Relaxed structures: NaBS2

In NaBS2, one S atom in 24 (2-fold site) was replaced by O, As or Se. All runs used one cell of 48 atoms, in which the atoms and the lattice relaxed.

NaBS2 (R-3c), relaxed in HSE06:
{"group": "R-3c", "cell": {"a": 15.172, "c": 7.575}, "sites": [["B", "18e", 0, 0.1171, 0.75], ["Na", "18e", 0, 0.4655, 0.75], ["S", "18e", 0, 0.1228, 0.25], ["S", "18e", 0, 0.2335, 0.75]]}

NaBS2 (R-3c), relaxed in PBEsol:
{"group": "R-3c", "cell": {"a": 15.052, "c": 7.345}, "sites": [["B", "18e", 0, 0.1181, 0.75], ["Na", "18e", 0, 0.4629, 0.75], ["S", "18e", 0, 0.1239, 0.25], ["S", "18e", 0, 0.2359, 0.75]]}

NaBS2 (R-3c), relaxed in r2SCAN+D3(BJ):
{"group": "R-3c", "cell": {"a": 14.97, "c": 7.316}, "sites": [["B", "18e", 0, 0.1189, 0.75], ["Na", "18e", 0, 0.4611, 0.75], ["S", "18e", 0, 0.1244, 0.25], ["S", "18e", 0, 0.2367, 0.75]]}

O substituting for S (2-fold site) in NaBS2 (R-3c), 1 in 24, relaxed in HSE06:
48
Lattice="-7.6567 4.3019 -5.0386 0 8.617 5.0506 7.6567 4.3019 -5.0386" pbc="T T T"
B 0.914 7.053 -8.226
B -1.749 8.594 -8.176
S 1.894 8.588 -8.193
B 0.92 10.126 -8.175
S -0.899 10.203 -8.167
Na 3.555 5.993 -5.672
Na -4.155 6.97 -5.68
Na 0.399 12.795 -5.637
S 0.934 7.037 -4.456
S -1.885 5.868 -4.435
B -0.888 7.341 -4.43
O -1.411 8.609 -4.404
B 1.846 8.609 -4.404
S 3.613 8.609 -4.404
B -0.888 9.876 -4.379
S 0.934 10.18 -4.353
S -1.885 11.35 -4.373
Na 0.399 4.422 -3.171
S 1.782 14.134 -3.205
S -0.906 15.599 -3.173
S 4.142 4.302 -3.098
S -5.867 7.36 -3.113
Na -4.155 10.247 -3.129
Na 3.555 11.224 -3.137
S -1.822 3.059 -1.944
Na -3.534 6.001 -1.917
Na 4.123 6.914 -1.853
S -4.149 12.917 -1.879
Na -0.565 12.917 -1.879
S 5.835 9.856 -1.826
S 1.789 5.555 -0.657
S -3.515 8.614 -0.672
S -0.899 7.014 -0.641
B 0.92 7.092 -0.634
B -1.749 8.624 -0.632
S 1.894 8.629 -0.616
S -0.906 10.235 -0.585
B 0.914 10.165 -0.583
S 1.782 11.701 -0.553
Na -0.546 4.307 0.634
Na -3.601 11.215 0.595
Na 4.056 10.317 0.686
B -0.925 10.154 3.135
S 0.894 7 3.164
B -0.925 7.077 3.184
S -1.899 8.615 3.16
B 1.737 8.615 3.16
S 0.894 10.23 3.155

O substituting for S (2-fold site) in NaBS2 (R-3c), 1 in 24, relaxed in PBEsol:
48
Lattice="-7.5818 4.2846 -4.8943 0 8.558 4.8852 7.5818 4.2846 -4.8943" pbc="T T T"
B 0.907 7.02 -7.983
B -1.759 8.565 -7.959
S 1.888 8.557 -7.958
B 0.914 10.097 -7.949
S -0.907 10.174 -7.948
Na 3.499 5.94 -5.52
Na -4.124 6.973 -5.512
Na 0.442 12.743 -5.482
S -1.872 5.808 -4.32
S 0.939 6.992 -4.322
B -0.885 7.293 -4.308
O -1.42 8.565 -4.286
B 1.853 8.565 -4.286
S 3.624 8.565 -4.286
B -0.885 9.837 -4.264
S -1.872 11.322 -4.252
S 0.939 10.138 -4.25
Na 0.442 4.387 -3.09
Na -4.124 10.157 -3.06
Na 3.499 11.19 -3.052
S 1.775 14.036 -3.111
S -0.915 15.51 -3.104
S 4.052 4.29 -3.033
S -5.796 7.354 -3.035
S -1.813 3.069 -1.898
Na -3.493 5.935 -1.854
S 0.909 1.618 -1.849
Na 4.088 6.91 -1.824
S 5.769 9.776 -1.779
S -4.055 12.844 -1.843
Na -0.628 12.844 -1.843
S 1.786 5.492 -0.642
S -0.907 6.956 -0.623
B 0.914 7.033 -0.622
S -3.53 8.555 -0.645
B -1.759 8.565 -0.613
S 1.888 8.573 -0.614
B 0.907 10.11 -0.589
S -0.915 10.178 -0.582
S 1.775 11.652 -0.575
Na -0.587 4.28 0.608
Na 4.035 10.231 0.639
Na -3.547 11.173 0.569
B -0.912 10.1 3.019
S 0.909 6.943 3.066
B -0.912 7.019 3.083
S -1.886 8.559 3.051
B 1.753 8.559 3.051

O substituting for S (2-fold site) in NaBS2 (R-3c), 1 in 24, relaxed in r2SCAN:
48
Lattice="-7.6191 4.2846 -4.9639 0 8.5746 4.9691 7.6191 4.2846 -4.9639" pbc="T T T"
B 0.92 7.016 -8.102
B -1.755 8.561 -8.055
S 1.898 8.558 -8.071
B 0.924 10.1 -8.053
S -0.9 10.172 -8.045
Na 3.509 5.931 -5.59
Na -4.166 6.976 -5.589
Na 0.436 12.75 -5.553
S -1.889 5.826 -4.383
S 0.938 6.998 -4.388
B -0.891 7.299 -4.369
O -1.413 8.571 -4.342
B 1.855 8.571 -4.342
S 3.623 8.571 -4.342
B -0.891 9.844 -4.314
S 0.938 10.145 -4.295
S -1.889 11.317 -4.3
S 1.789 14.053 -3.16
S 4.098 4.286 -3.055
Na 0.436 4.392 -3.13
S -5.828 7.354 -3.065
Na -4.166 10.166 -3.094
Na 3.509 11.211 -3.093
S -0.905 15.523 -3.132
S 0.898 1.616 -1.865
S -1.824 3.068 -1.921
Na -3.5 5.937 -1.882
S -4.1 12.859 -1.857
Na -0.619 12.859 -1.857
Na 4.119 6.921 -1.837
S 5.796 9.79 -1.798
S 1.791 5.503 -0.654
S -3.521 8.572 -0.664
S -0.9 6.97 -0.638
B 0.924 7.042 -0.63
B -1.755 8.581 -0.628
S 1.898 8.585 -0.612
B 0.92 10.127 -0.581
S -0.905 10.194 -0.582
S 1.789 11.664 -0.554
Na -0.592 4.287 0.622
Na -3.557 11.192 0.583
Na 4.062 10.24 0.667
B -0.926 7.03 3.133
S 0.898 6.957 3.109
S -1.898 8.574 3.107
B 1.748 8.574 3.107
B -0.926 10.118 3.081

O substituting for S (2-fold site) in NaBS2 (R-3c), 1 in 24, relaxed in r2SCAN+D3(BJ):
48
Lattice="-7.5616 4.2528 -4.8643 0 8.4977 4.858 7.5616 4.2528 -4.8643" pbc="T T T"
B 0.922 6.957 -7.939
B -1.747 8.498 -7.897
B 0.925 10.034 -7.89
S -0.895 10.106 -7.883
Na 3.467 5.866 -5.481
Na -4.14 6.949 -5.472
Na 0.45 12.656 -5.447
S -1.889 5.757 -4.304
S 0.926 6.933 -4.304
B -0.899 7.232 -4.286
O -1.427 8.503 -4.259
B 1.841 8.503 -4.259
S 3.606 8.503 -4.259
B -0.899 9.773 -4.231
S 0.926 10.073 -4.214
S -1.889 11.248 -4.213
Na 0.45 4.349 -3.071
S 1.789 13.92 -3.105
S -0.899 15.386 -3.083
S -5.663 4.242 -3.045
S 4.051 4.255 -3
S -5.772 7.317 -3
Na -4.14 10.056 -3.045
Na 3.467 11.139 -3.036
S -1.819 3.063 -1.879
S 0.899 1.615 -1.82
Na -3.466 5.867 -1.84
Na 4.096 6.885 -1.813
S 5.743 9.69 -1.774
S -4.047 12.752 -1.83
Na -0.646 12.752 -1.83
S 5.669 12.752 -1.83
S 1.79 5.435 -0.653
S -3.51 8.497 -0.653
S -0.895 6.899 -0.634
B 0.925 6.972 -0.627
B -1.747 8.508 -0.62
S 1.898 8.51 -0.608
B 0.922 10.049 -0.579
S -0.899 10.117 -0.576
S 1.789 11.583 -0.554
Na -0.603 4.25 0.606
Na 4.05 10.134 0.639
Na -3.512 11.116 0.566
S 0.899 6.884 3.031
B 1.747 8.499 3.035
B -0.921 10.039 3.012
B -0.921 6.958 3.057

As substituting for S (2-fold site) in NaBS2 (R-3c), 1 in 24, spin-polarized, relaxed in HSE06:
48
Lattice="-7.6351 4.3903 -5.0327 0 8.8036 5.052 7.6351 4.3903 -5.0327" pbc="T T T"
S -0.902 7.154 -8.194
B 0.917 7.249 -8.19
S 1.872 8.8 -8.177
B 0.878 10.326 -8.15
B -1.764 8.759 -8.149
S -0.941 10.384 -8.135
Na 3.534 6.149 -5.669
Na 0.558 13.229 -5.651
Na -4.162 6.95 -5.581
S -1.708 5.59 -4.45
B -0.87 7.144 -4.425
S 0.956 7.15 -4.429
As -2.017 8.789 -4.396
B 1.761 8.789 -4.396
S 3.534 8.789 -4.396
B -0.87 10.434 -4.367
S 0.956 10.429 -4.364
S -1.708 11.989 -4.343
Na -4.162 10.628 -3.212
S 1.827 14.536 -3.15
Na 0.558 4.349 -3.142
S 4.104 4.354 -3.087
S -5.879 7.469 -3.111
Na 3.534 11.43 -3.123
Na 4.039 7.041 -1.926
S 5.844 10.118 -1.91
S -4.115 13.191 -1.87
Na -0.416 13.191 -1.87
S -1.791 3.07 -1.85
Na -3.596 6.148 -1.834
S -0.941 7.194 -0.658
S -3.531 8.834 -0.673
S 1.756 5.72 -0.649
B 0.878 7.253 -0.642
B -1.764 8.82 -0.643
S 1.872 8.779 -0.616
B 0.917 10.33 -0.603
S -0.902 10.425 -0.599
S 1.827 11.846 -0.59
Na -0.522 4.399 0.636
Na -3.521 11.473 0.624
Na 4.114 10.519 0.668
S 0.906 7.189 3.142
B -0.915 7.262 3.141
S -1.892 8.801 3.162
B 1.752 8.801 3.162
B -0.915 10.339 3.184
S 0.906 10.413 3.183

As substituting for S (2-fold site) in NaBS2 (R-3c), 1 in 24, spin-polarized, relaxed in PBEsol:
48
Lattice="-7.5767 4.3454 -4.8578 0 8.7262 4.8872 7.5767 4.3454 -4.8578" pbc="T T T"
B 0.929 7.153 -7.91
B -1.755 8.659 -7.853
S 1.88 8.706 -7.891
B 0.883 10.232 -7.866
S -0.936 10.287 -7.86
Na 3.486 6.041 -5.439
Na -4.155 6.921 -5.402
Na 0.593 13.089 -5.445
S -1.734 5.505 -4.283
S 0.932 7.068 -4.255
B -0.896 7.073 -4.236
As -2.043 8.704 -4.24
B 1.746 8.704 -4.24
S 3.524 8.704 -4.24
B -0.896 10.335 -4.243
S 0.932 10.34 -4.224
S -1.734 11.904 -4.197
Na -4.155 10.487 -3.078
Na 0.593 4.319 -3.034
S 4.048 4.301 -2.95
S -5.815 7.425 -2.998
Na 3.486 11.368 -3.04
S 1.844 14.359 -3.038
S -0.892 15.781 -3.026
S -1.8 3.073 -1.782
Na -3.51 6.06 -1.816
Na 4.066 7.002 -1.805
S 5.777 9.99 -1.839
S -4.051 13.067 -1.796
Na -0.446 13.067 -1.796
S 5.679 13.067 -1.796
S -3.529 8.762 -0.671
S 1.762 5.638 -0.624
S -0.936 7.121 -0.619
B 0.883 7.176 -0.613
B -1.755 8.749 -0.627
S 1.88 8.702 -0.589
B 0.929 10.255 -0.569
S -0.892 10.354 -0.566
S 1.844 11.775 -0.554
Na -0.551 4.359 0.618
Na 4.113 10.381 0.645
Na -3.464 11.408 0.62
S 0.902 7.11 3.049
B -0.92 7.182 3.042
B 1.752 8.722 3.062
B -0.92 10.261 3.082
S 0.902 10.334 3.075

As substituting for S (2-fold site) in NaBS2 (R-3c), 1 in 24, spin-polarized, relaxed in r2SCAN:
48
Lattice="-7.5976 4.3579 -4.9517 0 8.7548 4.9847 7.5976 4.3579 -4.9517" pbc="T T T"
B 0.925 7.177 -8.061
B -1.769 8.69 -8.018
S 1.876 8.735 -8.038
S -0.942 10.318 -8.008
B 0.881 10.266 -8.015
Na 3.499 6.054 -5.552
Na -4.169 6.943 -5.509
Na 0.6 13.134 -5.55
S -1.721 5.527 -4.372
B -0.883 7.087 -4.337
S 0.947 7.091 -4.348
As -2.028 8.73 -4.32
B 1.762 8.73 -4.32
S 3.536 8.73 -4.32
B -0.883 10.373 -4.304
S 0.947 10.37 -4.292
S -1.721 11.934 -4.269
Na 0.6 4.327 -3.091
S -5.839 7.443 -3.053
Na -4.169 10.518 -3.132
Na 3.499 11.407 -3.088
S 1.837 14.415 -3.09
S -0.899 15.84 -3.085
S 4.06 4.318 -3.031
Na 4.067 7.029 -1.854
S 5.798 10.029 -1.875
S -1.8 3.074 -1.814
Na -3.531 6.074 -1.835
S -4.071 13.108 -1.828
Na -0.449 13.108 -1.828
S -3.538 8.785 -0.658
S 1.759 5.66 -0.636
S -0.942 7.143 -0.632
B 0.881 7.195 -0.626
S 1.876 8.726 -0.603
B -1.769 8.771 -0.623
B 0.925 10.283 -0.58
S -0.899 10.376 -0.571
S 1.837 11.8 -0.566
Na -0.565 4.373 0.631
Na -3.475 11.451 0.639
Na 4.123 10.407 0.656
S 0.904 7.137 3.102
B -0.922 7.205 3.1
S -1.897 8.75 3.124
B 1.757 8.75 3.124
B -0.922 10.295 3.148
S 0.904 10.363 3.145

As substituting for S (2-fold site) in NaBS2 (R-3c), 1 in 24, spin-polarized, relaxed in r2SCAN+D3(BJ):
48
Lattice="-7.5358 4.3184 -4.8417 0 8.6853 4.8829 7.5358 4.3184 -4.8417" pbc="T T T"
B 0.925 7.101 -7.883
S 1.874 8.655 -7.86
B -1.763 8.609 -7.836
S -0.94 10.235 -7.829
B 0.879 10.182 -7.835
Na 3.459 5.976 -5.42
Na -4.147 6.896 -5.391
Na 0.616 13.018 -5.419
S -1.724 5.461 -4.27
B -0.884 7.018 -4.233
S 0.942 7.019 -4.248
As -2.027 8.655 -4.221
B 1.756 8.655 -4.221
S 3.526 8.655 -4.221
B -0.884 10.292 -4.21
S 0.942 10.291 -4.194
S -1.724 11.849 -4.172
Na -4.147 10.414 -3.051
Na 0.616 4.292 -3.024
S 4.007 4.275 -2.955
S -5.781 7.396 -2.981
Na 3.459 11.334 -3.022
S 1.837 14.273 -3.013
S -0.895 15.692 -3.011
S -1.798 3.066 -1.771
Na -3.479 6.002 -1.806
Na 4.057 6.99 -1.794
S 5.738 9.926 -1.83
S -4.018 12.998 -1.78
Na -0.466 12.998 -1.78
S 5.64 12.998 -1.78
S 1.755 5.596 -0.619
S -0.94 7.075 -0.613
B 0.879 7.127 -0.607
S -3.529 8.716 -0.645
B -1.763 8.701 -0.606
S 1.874 8.655 -0.582
B 0.925 10.209 -0.559
S -0.895 10.304 -0.549
S 1.837 11.723 -0.547
Na -0.58 4.337 0.621
Na 4.103 10.304 0.645
Na -3.432 11.373 0.638
B -0.921 7.138 3.038
S 0.9 7.069 3.043
B 1.752 8.679 3.062
B -0.921 10.22 3.086
S 0.9 10.289 3.081

Se substituting for S (2-fold site) in NaBS2 (R-3c), 1 in 24, relaxed in HSE06:
48
Lattice="-7.5569 4.4042 -5.054 0 8.8449 5.0862 7.5569 4.4042 -5.054" pbc="T T T"
S -0.946 7.201 -8.204
B 0.874 7.279 -8.201
B -1.793 8.814 -8.215
S 1.847 8.819 -8.206
S -0.95 10.43 -8.213
B 0.87 10.356 -8.211
Na 3.518 6.163 -5.68
Na -4.064 6.996 -5.683
Na 0.568 13.272 -5.668
S -1.715 5.657 -4.414
B -0.856 7.195 -4.409
S 0.962 7.191 -4.401
Se -1.938 8.822 -4.41
B 1.78 8.822 -4.41
S 3.548 8.822 -4.41
B -0.856 10.449 -4.412
S 0.962 10.453 -4.419
S -1.715 11.987 -4.407
Na 0.568 4.373 -3.152
S 3.997 4.407 -3.177
S -5.801 7.481 -3.166
Na -4.064 10.648 -3.137
Na 3.518 11.481 -3.141
S 1.762 14.595 -3.107
S -1.758 3.068 -1.887
Na -3.532 6.177 -1.866
Na 4.025 7.063 -1.9
S 5.799 10.172 -1.88
S -4.007 13.245 -1.867
Na -0.51 13.245 -1.867
S 1.756 5.759 -0.601
S -0.95 7.214 -0.607
B 0.87 7.288 -0.61
S -3.56 8.833 -0.589
B -1.793 8.83 -0.605
S 1.847 8.826 -0.615
S -0.946 10.443 -0.616
B 0.874 10.366 -0.62
S 1.762 11.894 -0.628
Na -0.537 4.418 0.644
Na 4.053 10.597 0.635
Na -3.503 11.488 0.685
S 0.937 7.229 3.194
B -0.883 7.302 3.182
S -1.858 8.84 3.187
B 1.783 8.84 3.187
B -0.883 10.379 3.192
S 0.937 10.452 3.18

Se substituting for S (2-fold site) in NaBS2 (R-3c), 1 in 24, relaxed in PBEsol:
48
Lattice="-7.512 4.3623 -4.8956 0 8.76 4.926 7.512 4.3623 -4.8956" pbc="T T T"
B -1.788 8.726 -7.952
S -0.945 10.344 -7.951
S -0.939 7.113 -7.949
B 0.882 7.19 -7.949
S 1.854 8.733 -7.949
B 0.876 10.272 -7.95
Na 3.478 6.067 -5.497
Na -4.064 6.967 -5.517
Na 0.598 13.137 -5.495
S -1.729 5.568 -4.276
B -0.864 7.109 -4.273
S 0.956 7.106 -4.269
Se -1.945 8.738 -4.272
B 1.775 8.738 -4.272
S 3.548 8.738 -4.272
B -0.864 10.366 -4.271
S 0.956 10.37 -4.275
S -1.729 11.907 -4.269
S 3.951 4.36 -3.067
S -5.746 7.443 -3.061
Na 0.598 4.339 -3.049
Na -4.064 10.509 -3.028
Na 3.478 11.409 -3.047
S 1.775 14.419 -3.022
S -1.769 3.074 -1.818
Na -3.483 6.083 -1.822
Na 4.029 7.03 -1.827
S 5.743 10.039 -1.831
S -3.962 13.118 -1.809
Na -0.529 13.118 -1.809
S 1.766 5.671 -0.588
S -0.945 7.132 -0.593
B 0.876 7.204 -0.594
B -1.788 8.749 -0.593
S 1.854 8.743 -0.595
S -3.561 8.754 -0.582
B 0.882 10.285 -0.596
S -0.939 10.363 -0.595
S 1.775 11.817 -0.597
Na -0.559 4.376 0.623
Na 4.048 10.453 0.621
Na -3.464 11.42 0.656
S 0.929 7.143 3.09
B -0.893 7.216 3.077
S -1.868 8.756 3.086
B 1.777 8.756 3.086
B -0.893 10.296 3.096
S 0.929 10.368 3.082

Se substituting for S (2-fold site) in NaBS2 (R-3c), 1 in 24, relaxed in r2SCAN:
48
Lattice="-7.5274 4.3793 -4.9815 0 8.7899 5.0085 7.5274 4.3793 -4.9815" pbc="T T T"
S -0.944 7.146 -8.09
B 0.88 7.22 -8.086
B -1.798 8.761 -8.096
S 1.851 8.767 -8.088
B 0.874 10.31 -8.093
Na 3.485 6.089 -5.598
Na -4.071 6.997 -5.613
Na 0.609 13.186 -5.593
S 0.96 10.403 -4.355
S -1.723 5.598 -4.35
B -0.862 7.137 -4.347
S 0.96 7.137 -4.342
Se -1.943 8.77 -4.349
B 1.784 8.77 -4.349
S 3.553 8.77 -4.349
B -0.862 10.404 -4.35
S -1.723 11.942 -4.348
Na 0.609 4.354 -3.104
S 3.961 4.377 -3.126
S 6.577 5.999 -3.114
S -5.766 7.461 -3.119
Na -4.071 10.544 -3.084
Na 3.485 11.452 -3.1
S 1.771 14.482 -3.071
S -1.765 3.076 -1.854
Na -3.492 6.104 -1.854
Na 4.035 7.057 -1.862
S 5.762 10.086 -1.862
S -3.973 13.165 -1.844
Na -0.541 13.165 -1.844
S 1.762 5.7 -0.596
S -0.95 7.162 -0.602
B 0.874 7.23 -0.605
S -3.567 8.785 -0.589
B -1.798 8.78 -0.601
S 1.851 8.774 -0.609
B 0.88 10.321 -0.612
S -0.944 10.395 -0.607
S 1.771 11.849 -0.618
Na -0.571 4.391 0.633
Na 4.056 10.487 0.626
Na -3.471 11.465 0.667
B -0.891 7.241 3.13
S 0.934 7.173 3.144
S -1.864 8.786 3.137
B 1.786 8.786 3.137
B -0.891 10.33 3.144
S 0.934 10.399 3.13

Se substituting for S (2-fold site) in NaBS2 (R-3c), 1 in 24, relaxed in r2SCAN+D3(BJ):
48
Lattice="-7.4689 4.3406 -4.8746 0 8.7137 4.9024 7.4689 4.3406 -4.8746" pbc="T T T"
S -0.941 7.07 -7.919
B 0.88 7.145 -7.914
B -1.792 8.682 -7.922
S 1.849 8.689 -7.915
B 0.874 10.228 -7.919
Na 3.448 6.013 -5.476
Na -4.053 6.955 -5.494
Na 0.626 13.068 -5.474
S -1.722 5.529 -4.256
B -0.861 7.065 -4.254
S 0.957 7.063 -4.25
Se -1.939 8.693 -4.255
B 1.78 8.693 -4.255
S 3.545 8.693 -4.255
B -0.861 10.322 -4.255
S 0.957 10.324 -4.26
S -1.722 11.857 -4.254
S 3.911 4.337 -3.057
S -5.708 7.415 -3.052
Na 0.626 4.319 -3.036
S 6.522 5.957 -3.047
Na -4.053 10.432 -3.015
Na 3.448 11.373 -3.033
S 1.769 14.333 -3.007
S -1.764 3.069 -1.811
Na -3.449 6.027 -1.817
Na 4.019 7.019 -1.818
S 5.705 9.977 -1.824
S -3.924 13.05 -1.804
Na -0.556 13.05 -1.804
S 1.76 5.631 -0.583
S -0.947 7.089 -0.588
B 0.874 7.158 -0.591
S -3.558 8.709 -0.578
B -1.792 8.705 -0.588
S 1.849 8.698 -0.595
B 0.88 10.242 -0.596
S -0.941 10.316 -0.591
S 1.769 11.767 -0.6
Na -0.589 4.353 0.62
Na 4.034 10.372 0.616
Na -3.434 11.387 0.651
S 0.93 7.099 3.079
B -0.892 7.169 3.064
S -1.864 8.71 3.071
B 1.779 8.71 3.071
B -0.892 10.25 3.078
S 0.93 10.32 3.063
